Relaxed structures: Y2Ge2O7

In Y2Ge2O7, one Ge atom in 8 was replaced by Al, Ga or Bi. All runs used one cell of 44 atoms, in which the atoms and the lattice relaxed.

Al substituting for Ge in Y2Ge2O7 (Fd-3m), 1 in 8, spin-polarized, relaxed in PBE:
{"group": "P2/m", "cell": {"a": 7.076, "b": 7.093, "c": 10.011, "beta": 90.21}, "sites": [["Al", "1d", 0.5, 0, 0], ["Ge", "1a", 0, 0, 0], ["Ge", "1f", 0, 0.5, 0.5], ["Ge", "1h", 0.5, 0.5, 0.5], ["Ge", "4o", 0.2525, 0.2495, 0.7516], ["O", "2m", 0.2479, 0, 0.077], ["O", "2m", 0.2496, 0, 0.3748], ["O", "2m", 0.2505, 0, 0.672], ["O", "2n", 0.2491, 0.5, 0.8277], ["O", "2n", 0.2496, 0.5, 0.4219], ["O", "2n", 0.25, 0.5, 0.125], ["O", "4o", 0.048, 0.2041, 0.875], ["O", "4o", 0.0484, 0.297, 0.6249], ["O", "4o", 0.4528, 0.2027, 0.8744], ["O", "4o", 0.453, 0.2971, 0.6243], ["Y", "1b", 0, 0.5, 0], ["Y", "1c", 0, 0, 0.5], ["Y", "1e", 0.5, 0.5, 0], ["Y", "1g", 0.5, 0, 0.5], ["Y", "4o", 0.2516, 0.2472, 0.2466]]}

Ga substituting for Ge in Y2Ge2O7 (Fd-3m), 1 in 8, spin-polarized, relaxed in PBE:
{"group": "P2/m", "cell": {"a": 7.095, "b": 7.108, "c": 10.041, "beta": 90.18}, "sites": [["Ga", "1d", 0.5, 0, 0], ["Ge", "1a", 0, 0, 0], ["Ge", "1f", 0, 0.5, 0.5], ["Ge", "1h", 0.5, 0.5, 0.5], ["Ge", "4o", 0.2518, 0.2505, 0.7501], ["O", "2m", 0.2421, 0, 0.0825], ["O", "2m", 0.2497, 0, 0.3753], ["O", "2m", 0.2511, 0, 0.6723], ["O", "2n", 0.2462, 0.5, 0.8259], ["O", "2n", 0.249, 0.5, 0.1248], ["O", "2n", 0.2493, 0.5, 0.4219], ["O", "4o", 0.0481, 0.2966, 0.6246], ["O", "4o", 0.0509, 0.2043, 0.8756], ["O", "4o", 0.4523, 0.2975, 0.623], ["O", "4o", 0.4549, 0.2108, 0.871], ["Y", "1b", 0, 0.5, 0], ["Y", "1c", 0, 0, 0.5], ["Y", "1e", 0.5, 0.5, 0], ["Y", "1g", 0.5, 0, 0.5], ["Y", "4o", 0.25, 0.2482, 0.2478]]}

Bi substituting for Ge in Y2Ge2O7 (Fd-3m), 1 in 8, relaxed in PBE:
{"group": "P2/m", "cell": {"a": 7.168, "b": 7.168, "c": 10.144, "beta": 90.06}, "sites": [["Bi", "1g", 0.5, 0, 0.5], ["Ge", "1b", 0, 0.5, 0], ["Ge", "1c", 0, 0, 0.5], ["Ge", "1e", 0.5, 0.5, 0], ["Ge", "4o", 0.2497, 0.2555, 0.7542], ["O", "2m", 0.2253, 0, 0.4022], ["O", "2m", 0.2499, 0, 0.1231], ["O", "2m", 0.2545, 0, 0.8265], ["O", "2n", 0.2357, 0.5, 0.6791], ["O", "2n", 0.2461, 0.5, 0.3746], ["O", "2n", 0.2471, 0.5, 0.0785], ["O", "4o", 0.0468, 0.2954, 0.8769], ["O", "4o", 0.0628, 0.2042, 0.6208], ["O", "4o", 0.4498, 0.2987, 0.8805], ["O", "4o", 0.4615, 0.2319, 0.6388], ["Y", "1a", 0, 0, 0], ["Y", "1d", 0.5, 0, 0], ["Y", "1f", 0, 0.5, 0.5], ["Y", "1h", 0.5, 0.5, 0.5], ["Y", "4o", 0.2443, 0.2544, 0.2449]]}
